Relaxed structures: AlB3N3As

In AlB3N3As, every As atom was replaced by P or Sb. Each began in the structure of AlB3N3As, and the atoms and the lattice relaxed within its symmetry.

AlB3N3As (P-6m2), unstable to distortion according to a learned potential, relaxed in rev-vdW-DF2 (VASP):
{"group": "P-6m2", "cell": {"a": 3.177, "c": 13.315}, "sites": [["Al", "1a", 0, 0, 0], ["As", "1c", "1/3", "2/3", 0], ["B", "1b", 0, 0, 0.5], ["B", "2g", 0, 0, 0.2612], ["N", "1d", "1/3", "2/3", 0.5], ["N", "2i", "2/3", "1/3", 0.2608]]}

AlB3N3As (P-6m2), unstable to distortion according to a learned potential, relaxed in LDA (GPAW):
{"group": "P-6m2", "cell": {"a": 3.138, "c": 12.65}, "sites": [["Al", "1a", 0, 0, 0], ["As", "1c", "1/3", "2/3", 0], ["B", "1b", 0, 0, 0.5], ["B", "2g", 0, 0, 0.2657], ["N", "1d", "1/3", "2/3", 0.5], ["N", "2i", "2/3", "1/3", 0.2646]]}

AlB3N3P (P-6m2), unstable to distortion according to a learned potential, relaxed in r2SCAN+rVV10 (VASP):
{"group": "P-6m2", "cell": {"a": 3.074, "c": 13.641}, "sites": [["Al", "1a", 0, 0, 0], ["B", "1b", 0, 0, 0.5], ["B", "2g", 0, 0, 0.259], ["N", "1d", "1/3", "2/3", 0.5], ["N", "2i", "2/3", "1/3", 0.2591], ["P", "1c", "1/3", "2/3", 0]]}

AlB3N3P (P-6m2), unstable to distortion according to a learned potential, relaxed in rev-vdW-DF2 (VASP):
{"group": "P-6m2", "cell": {"a": 3.091, "c": 13.43}, "sites": [["Al", "1a", 0, 0, 0], ["B", "1b", 0, 0, 0.5], ["B", "2g", 0, 0, 0.2581], ["N", "1d", "1/3", "2/3", 0.5], ["N", "2i", "2/3", "1/3", 0.2583], ["P", "1c", "1/3", "2/3", 0]]}

AlB3N3P (P-6m2), unstable to distortion according to a learned potential, relaxed in LDA (GPAW):
{"group": "P-6m2", "cell": {"a": 3.057, "c": 12.94}, "sites": [["Al", "1a", 0, 0, 0], ["B", "1b", 0, 0, 0.5], ["B", "2g", 0, 0, 0.2598], ["N", "1d", "1/3", "2/3", 0.5], ["N", "2i", "2/3", "1/3", 0.2597], ["P", "1c", "1/3", "2/3", 0]]}

AlB3N3Sb (P-6m2), held on the lattice of AlB3N3As, relaxed in r2SCAN+rVV10 (VASP):
{"group": "P-6m2", "cell": {"a": 3.153, "c": 13.588}, "sites": [["Al", "1a", 0, 0, 0], ["B", "1b", 0, 0, 0.5], ["B", "2g", 0, 0, 0.2651], ["N", "1d", "1/3", "2/3", 0.5], ["N", "2i", "2/3", "1/3", 0.2641], ["Sb", "1c", "1/3", "2/3", 0]]}

AlB3N3Sb (P-6m2), held on the lattice of AlB3N3As, relaxed in rev-vdW-DF2 (VASP):
{"group": "P-6m2", "cell": {"a": 3.176, "c": 13.322}, "sites": [["Al", "1a", 0, 0, 0], ["B", "1b", 0, 0, 0.5], ["B", "2g", 0, 0, 0.2661], ["N", "1d", "1/3", "2/3", 0.5], ["N", "2i", "2/3", "1/3", 0.2645], ["Sb", "1c", "1/3", "2/3", 0]]}

AlB3N3Sb (P-6m2), held on the lattice of AlB3N3As, relaxed in LDA (GPAW):
{"group": "P-6m2", "cell": {"a": 3.138, "c": 12.672}, "sites": [["Al", "1a", 0, 0, 0], ["B", "1b", 0, 0, 0.5], ["B", "2g", 0, 0, 0.2674], ["N", "1d", "1/3", "2/3", 0.5], ["N", "2i", "2/3", "1/3", 0.2648], ["Sb", "1c", "1/3", "2/3", 0]]}
